Relaxed structures: Ge3Si5

In Ge3Si5, every Ge atom was replaced by C or Sn. Each began in the structure of Ge3Si5, and the atoms and the lattice relaxed within its symmetry.

Ge3Si5 (P3m1), relaxed in r2SCAN (VASP):
{"group": "P3m1", "cell": {"a": 3.884, "c": 12.845}, "sites": [["Ge", "1b", "1/3", "2/3", 0.0323], ["Ge", "1c", "2/3", "1/3", 0.4685], ["Ge", "1c", "2/3", "1/3", 0.7807], ["Si", "1b", "1/3", "2/3", 0.2206], ["Si", "1b", "1/3", "2/3", 0.5327], ["Si", "1b", "1/3", "2/3", 0.7165], ["Si", "1c", "2/3", "1/3", 0.2803], ["Si", "1c", "2/3", "1/3", 0.9684]]}

Ge3Si5 (P3m1), relaxed in PBE (VASP):
{"group": "P3m1", "cell": {"a": 3.918, "c": 12.942}, "sites": [["Ge", "1b", "1/3", "2/3", 0.0324], ["Ge", "1c", "2/3", "1/3", 0.4685], ["Ge", "1c", "2/3", "1/3", 0.7806], ["Si", "1b", "1/3", "2/3", 0.2209], ["Si", "1b", "1/3", "2/3", 0.5328], ["Si", "1b", "1/3", "2/3", 0.7163], ["Si", "1c", "2/3", "1/3", 0.28], ["Si", "1c", "2/3", "1/3", 0.9685]]}

Ge3Si5 (P3m1), relaxed in PBEsol (GPAW):
{"group": "P3m1", "cell": {"a": 3.891, "c": 12.856}, "sites": [["Ge", "1b", "1/3", "2/3", 0.0325], ["Ge", "1c", "2/3", "1/3", 0.4684], ["Ge", "1c", "2/3", "1/3", 0.7807], ["Si", "1b", "1/3", "2/3", 0.2209], ["Si", "1b", "1/3", "2/3", 0.5327], ["Si", "1b", "1/3", "2/3", 0.7164], ["Si", "1c", "2/3", "1/3", 0.28], ["Si", "1c", "2/3", "1/3", 0.9685]]}

Sn3Si5 (P3m1), relaxed in r2SCAN (VASP):
{"group": "P3m1", "cell": {"a": 4.132, "c": 13.689}, "sites": [["Si", "1b", "1/3", "2/3", 0.227], ["Si", "1b", "1/3", "2/3", 0.5372], ["Si", "1b", "1/3", "2/3", 0.7092], ["Si", "1c", "2/3", "1/3", 0.2773], ["Si", "1c", "2/3", "1/3", 0.9676], ["Sn", "1b", "1/3", "2/3", 0.0354], ["Sn", "1c", "2/3", "1/3", 0.4685], ["Sn", "1c", "2/3", "1/3", 0.7777]]}

Sn3Si5 (P3m1), relaxed in PBE (VASP):
{"group": "P3m1", "cell": {"a": 4.165, "c": 13.787}, "sites": [["Si", "1b", "1/3", "2/3", 0.2274], ["Si", "1b", "1/3", "2/3", 0.5372], ["Si", "1b", "1/3", "2/3", 0.7089], ["Si", "1c", "2/3", "1/3", 0.277], ["Si", "1c", "2/3", "1/3", 0.9677], ["Sn", "1b", "1/3", "2/3", 0.0357], ["Sn", "1c", "2/3", "1/3", 0.4684], ["Sn", "1c", "2/3", "1/3", 0.7776]]}

Sn3Si5 (P3m1), relaxed in PBEsol (GPAW):
{"group": "P3m1", "cell": {"a": 4.119, "c": 13.639}, "sites": [["Si", "1b", "1/3", "2/3", 0.2276], ["Si", "1b", "1/3", "2/3", 0.5368], ["Si", "1b", "1/3", "2/3", 0.7092], ["Si", "1c", "2/3", "1/3", 0.2765], ["Si", "1c", "2/3", "1/3", 0.968], ["Sn", "1b", "1/3", "2/3", 0.0362], ["Sn", "1c", "2/3", "1/3", 0.4677], ["Sn", "1c", "2/3", "1/3", 0.7782]]}

Sn3Si5 (P3m1), held on the lattice of Ge3Si5, relaxed in r2SCAN (VASP):
{"group": "P3m1", "cell": {"a": 3.885, "c": 12.839}, "sites": [["Si", "1b", "1/3", "2/3", 0.2306], ["Si", "1b", "1/3", "2/3", 0.5359], ["Si", "1b", "1/3", "2/3", 0.7084], ["Si", "1c", "2/3", "1/3", 0.273], ["Si", "1c", "2/3", "1/3", 0.9688], ["Sn", "1b", "1/3", "2/3", 0.0393], ["Sn", "1c", "2/3", "1/3", 0.4641], ["Sn", "1c", "2/3", "1/3", 0.7799]]}

Sn3Si5 (P3m1), held on the lattice of Ge3Si5, relaxed in PBE (VASP):
{"group": "P3m1", "cell": {"a": 3.919, "c": 12.934}, "sites": [["Si", "1b", "1/3", "2/3", 0.2314], ["Si", "1b", "1/3", "2/3", 0.5357], ["Si", "1b", "1/3", "2/3", 0.7081], ["Si", "1c", "2/3", "1/3", 0.2722], ["Si", "1c", "2/3", "1/3", 0.9692], ["Sn", "1b", "1/3", "2/3", 0.0399], ["Sn", "1c", "2/3", "1/3", 0.4636], ["Sn", "1c", "2/3", "1/3", 0.78]]}
